Relaxed structures: Li3N

A uniaxial stress strained Li3N along [001]. Positive strain is tensile. The atoms and the rest of the lattice relaxed, so that the only stress is the imposed one.

Li3N (Pm-3m), relaxed in MS-PBEl (VASP):
{"group": "Pm-3m", "cell": {"a": 3.877}, "sites": [["Li", "3c", 0, 0.5, 0.5], ["N", "1b", 0.5, 0.5, 0.5]]}

Li3N (Pm-3m), relaxed in LDA (SIESTA):
{"group": "Pm-3m", "cell": {"a": 3.852}, "sites": [["Li", "3c", 0, 0.5, 0.5], ["N", "1b", 0.5, 0.5, 0.5]]}

Li3N (Pm-3m), -1.5% uniaxial strain along [001], relaxed in PBEsol (VASP):
{"group": "P4/mmm", "cell": {"a": 3.859, "c": 3.798}, "sites": [["Li", "1c", 0.5, 0.5, 0], ["Li", "2e", 0, 0.5, 0.5], ["N", "1d", 0.5, 0.5, 0.5]]}

Li3N (Pm-3m), -1.5% uniaxial strain along [001], relaxed in r2SCAN (VASP):
{"group": "P4/mmm", "cell": {"a": 3.871, "c": 3.808}, "sites": [["Li", "1c", 0.5, 0.5, 0], ["Li", "2e", 0, 0.5, 0.5], ["N", "1d", 0.5, 0.5, 0.5]]}

Li3N (Pm-3m), -1.5% uniaxial strain along [001], relaxed in MS-PBEl (VASP):
{"group": "P4/mmm", "cell": {"a": 3.88, "c": 3.819}, "sites": [["Li", "1c", 0.5, 0.5, 0], ["Li", "2e", 0, 0.5, 0.5], ["N", "1d", 0.5, 0.5, 0.5]]}

Li3N (Pm-3m), -1.5% uniaxial strain along [001], relaxed in LDA (SIESTA):
{"group": "P4/mmm", "cell": {"a": 3.855, "c": 3.794}, "sites": [["Li", "1c", 0.5, 0.5, 0], ["Li", "2e", 0, 0.5, 0.5], ["N", "1d", 0.5, 0.5, 0.5]]}

Li3N (Pm-3m), +1.5% uniaxial strain along [001], relaxed in PBEsol (VASP):
{"group": "P4/mmm", "cell": {"a": 3.853, "c": 3.914}, "sites": [["Li", "1c", 0.5, 0.5, 0], ["Li", "2e", 0, 0.5, 0.5], ["N", "1d", 0.5, 0.5, 0.5]]}

Li3N (Pm-3m), +1.5% uniaxial strain along [001], relaxed in r2SCAN (VASP):
{"group": "P4/mmm", "cell": {"a": 3.865, "c": 3.924}, "sites": [["Li", "1c", 0.5, 0.5, 0], ["Li", "2e", 0, 0.5, 0.5], ["N", "1d", 0.5, 0.5, 0.5]]}

Li3N (Pm-3m), +1.5% uniaxial strain along [001], relaxed in MS-PBEl (VASP):
{"group": "P4/mmm", "cell": {"a": 3.88, "c": 3.936}, "sites": [["Li", "1c", 0.5, 0.5, 0], ["Li", "2e", 0, 0.5, 0.5], ["N", "1d", 0.5, 0.5, 0.5]]}

Li3N (Pm-3m), +1.5% uniaxial strain along [001], relaxed in LDA (SIESTA):
{"group": "P4/mmm", "cell": {"a": 3.849, "c": 3.91}, "sites": [["Li", "1c", 0.5, 0.5, 0], ["Li", "2e", 0, 0.5, 0.5], ["N", "1d", 0.5, 0.5, 0.5]]}

Li3N (Pm-3m), +3% uniaxial strain along [001], relaxed in PBEsol (VASP):
{"group": "P4/mmm", "cell": {"a": 3.851, "c": 3.972}, "sites": [["Li", "1c", 0.5, 0.5, 0], ["Li", "2e", 0, 0.5, 0.5], ["N", "1d", 0.5, 0.5, 0.5]]}

Li3N (Pm-3m), +3% uniaxial strain along [001], relaxed in r2SCAN (VASP):
{"group": "P4/mmm", "cell": {"a": 3.863, "c": 3.982}, "sites": [["Li", "1c", 0.5, 0.5, 0], ["Li", "2e", 0, 0.5, 0.5], ["N", "1d", 0.5, 0.5, 0.5]]}

Li3N (Pm-3m), +3% uniaxial strain along [001], relaxed in MS-PBEl (VASP):
{"group": "P4/mmm", "cell": {"a": 3.879, "c": 3.994}, "sites": [["Li", "1c", 0.5, 0.5, 0], ["Li", "2e", 0, 0.5, 0.5], ["N", "1d", 0.5, 0.5, 0.5]]}

Li3N (Pm-3m), +3% uniaxial strain along [001], relaxed in LDA (SIESTA):
{"group": "P4/mmm", "cell": {"a": 3.846, "c": 3.968}, "sites": [["Li", "1c", 0.5, 0.5, 0], ["Li", "2e", 0, 0.5, 0.5], ["N", "1d", 0.5, 0.5, 0.5]]}

Li3N (Pm-3m), +3% uniaxial strain along [001], other dimensions held, relaxed in PBEsol (VASP):
{"group": "P4/mmm", "cell": {"a": 3.856, "c": 3.972}, "sites": [["Li", "1c", 0.5, 0.5, 0], ["Li", "2e", 0, 0.5, 0.5], ["N", "1d", 0.5, 0.5, 0.5]]}

Li3N (Pm-3m), +3% uniaxial strain along [001], other dimensions held, relaxed in r2SCAN (VASP):
{"group": "P4/mmm", "cell": {"a": 3.866, "c": 3.982}, "sites": [["Li", "1c", 0.5, 0.5, 0], ["Li", "2e", 0, 0.5, 0.5], ["N", "1d", 0.5, 0.5, 0.5]]}

Li3N (Pm-3m), +3% uniaxial strain along [001], other dimensions held, relaxed in MS-PBEl (VASP):
{"group": "P4/mmm", "cell": {"a": 3.878, "c": 3.994}, "sites": [["Li", "1c", 0.5, 0.5, 0], ["Li", "2e", 0, 0.5, 0.5], ["N", "1d", 0.5, 0.5, 0.5]]}

Li3N (Pm-3m), +3% uniaxial strain along [001], other dimensions held, relaxed in LDA (SIESTA):
{"group": "P4/mmm", "cell": {"a": 3.852, "c": 3.968}, "sites": [["Li", "1c", 0.5, 0.5, 0], ["Li", "2e", 0, 0.5, 0.5], ["N", "1d", 0.5, 0.5, 0.5]]}
